Relaxed structures: Fe3Ge

A uniaxial stress strained Fe3Ge along [111]. Positive strain is tensile. The atoms and the rest of the lattice relaxed, so that the only stress is the imposed one.

Fe3Ge (Fm-3m), spin-polarized, relaxed in LDA (GPAW):
{"group": "Fm-3m", "cell": {"a": 5.578}, "sites": [["Fe", "4a", 0, 0, 0], ["Fe", "8c", 0.25, 0.25, 0.25], ["Ge", "4b", 0, 0, 0.5]]}

Fe3Ge (Fm-3m), spin-polarized, relaxed in WC (Quantum ESPRESSO):
{"group": "Fm-3m", "cell": {"a": 5.624}, "sites": [["Fe", "4a", 0, 0, 0], ["Fe", "8c", 0.25, 0.25, 0.25], ["Ge", "4b", 0, 0, 0.5]]}

Fe3Ge (Fm-3m), spin-polarized, relaxed in MS2 (GPAW):
{"group": "Fm-3m", "cell": {"a": 5.689}, "sites": [["Fe", "4a", 0, 0, 0], ["Fe", "8c", 0.25, 0.25, 0.25], ["Ge", "4b", 0, 0, 0.5]]}

Fe3Ge (Fm-3m), +0.5% uniaxial strain along [111], spin-polarized, relaxed in PBEsol (VASP):
{"group": "R-3m", "cell": {"a": 3.979, "c": 9.807}, "sites": [["Fe", "3a", 0, 0, 0], ["Fe", "6c", 0, 0, 0.25], ["Ge", "3b", 0, 0, 0.5]]}

Fe3Ge (Fm-3m), +0.5% uniaxial strain along [111], spin-polarized, relaxed in MS2 (GPAW):
{"group": "R-3m", "cell": {"a": 4.016, "c": 9.903}, "sites": [["Fe", "3a", 0, 0, 0], ["Fe", "6c", 0, 0, 0.2499], ["Ge", "3b", 0, 0, 0.5]]}

Fe3Ge (Fm-3m), +1% uniaxial strain along [111], spin-polarized, relaxed in PBEsol (VASP):
{"group": "R-3m", "cell": {"a": 3.975, "c": 9.856}, "sites": [["Fe", "3a", 0, 0, 0], ["Fe", "6c", 0, 0, 0.25], ["Ge", "3b", 0, 0, 0.5]]}

Fe3Ge (Fm-3m), +1% uniaxial strain along [111], spin-polarized, relaxed in MS2 (GPAW):
{"group": "R-3m", "cell": {"a": 4.011, "c": 9.952}, "sites": [["Fe", "3a", 0, 0, 0], ["Fe", "6c", 0, 0, 0.2498], ["Ge", "3b", 0, 0, 0.5]]}

Fe3Ge (Fm-3m), +1.5% uniaxial strain along [111], spin-polarized, relaxed in PBEsol (VASP):
{"group": "R-3m", "cell": {"a": 3.97, "c": 9.905}, "sites": [["Fe", "3a", 0, 0, 0], ["Fe", "6c", 0, 0, 0.25], ["Ge", "3b", 0, 0, 0.5]]}

Fe3Ge (Fm-3m), +1.5% uniaxial strain along [111], spin-polarized, relaxed in WC (Quantum ESPRESSO):
{"group": "R-3m", "cell": {"a": 3.963, "c": 9.887}, "sites": [["Fe", "3a", 0, 0, 0], ["Fe", "6c", 0, 0, 0.2499], ["Ge", "3b", 0, 0, 0.5]]}

Fe3Ge (Fm-3m), +1.5% uniaxial strain along [111], spin-polarized, relaxed in MS2 (GPAW):
{"group": "R-3m", "cell": {"a": 4.008, "c": 10.002}, "sites": [["Fe", "3a", 0, 0, 0], ["Fe", "6c", 0, 0, 0.2497], ["Ge", "3b", 0, 0, 0.5]]}

Fe3Ge (Fm-3m), +1.5% uniaxial strain along [111], other dimensions held, spin-polarized, relaxed in PBEsol (VASP):
{"group": "R-3m", "cell": {"a": 3.984, "c": 9.905}, "sites": [["Fe", "3a", 0, 0, 0], ["Fe", "6c", 0, 0, 0.25], ["Ge", "3b", 0, 0, 0.5]]}

Fe3Ge (Fm-3m), +1.5% uniaxial strain along [111], other dimensions held, spin-polarized, relaxed in MS2 (GPAW):
{"group": "R-3m", "cell": {"a": 4.023, "c": 10.002}, "sites": [["Fe", "3a", 0, 0, 0], ["Fe", "6c", 0, 0, 0.2496], ["Ge", "3b", 0, 0, 0.5]]}
